Orthorhombic HfZrTi2Se8 from first principles

HfZrTi2Se8 was modelled from HfZrTi2O8 (Pmm2; itself made from TiO2 by substitution) by replacing O by Se.

Structure relaxed by PBEsol in a DFT program. Also run on that structure: r2SCAN. Relaxed separately: the machine-learned potential MACE-MPA-0.

Computing times, on virtual CPUs of a shared Intel Xeon (Granite Rapids) server
Method | k-points | One run
PBEsol | 7×7×3 | 2.5 min on 2 CPUs
r2SCAN | 7×7×3 | 9.4 min on 2 CPUs
HSE06 | 4×4×2 | 3.9 min on 6 CPUs
MACE-MPA-0 | n/a | under 1 s on 1 CPU
One run is the wall time to compute the 12-atom cell from scratch, at fixed geometry with those k-points, plus any analysis of its bands, orbitals and charges, which differs between methods.

The cell's proportions changed by 28% as it relaxed. A machine-learned potential finds that this structure, once disturbed, distorts and gains at least 18 meV per atom. The density of states is a broadened average over interpolated bands, and can be 20% or more from the value at the Fermi level itself. A review of the runs doubts the density of states, as the average over energy may be far from the value at the Fermi level itself, and can even change the other way.

data_HfZrTi2Se8
_symmetry_space_group_name_H-M 'Pmm2'
_symmetry_Int_Tables_number 25
_cell_length_a 5.172
_cell_length_b 5.174
_cell_length_c 10.507
_cell_angle_alpha 90
_cell_angle_beta 90
_cell_angle_gamma 90
loop_
_atom_site_label
_atom_site_fract_x
_atom_site_fract_y
_atom_site_fract_z
Se1 0.5 0 0.4844
Se2 0 0 0.2415
Se3 0.5 0 0.0085
Se4 0 0 0.7653
Se5 0 0.5 0.0056
Se6 0.5 0.5 0.7491
Se7 0 0.5 0.5038
Se8 0.5 0.5 0.2422
Ti1 0 0 0.0063
Ti2 0.5 0 0.2442
Zr1 0.5 0.5 0.4926
Hf1 0 0.5 0.7566

Property | Method and value
Formation energy (eV/atom) | PBEsol gives −1.042, MACE-MPA-0 gives −1.047
Volume per atom (Å³) | PBEsol gives 23.43, MACE-MPA-0 gives 25.68
Density of states within 0.4 eV of E_F (states/eV per atom) | PBEsol gives 0.34, r2SCAN gives 0.25

It has no band gap in PBEsol, and the states at the Fermi level are mainly Se p and Ti d.

At 0 K, MACE-MPA-0 finds it unstable, with imaginary vibration at the zone centre (down to 106i cm⁻¹).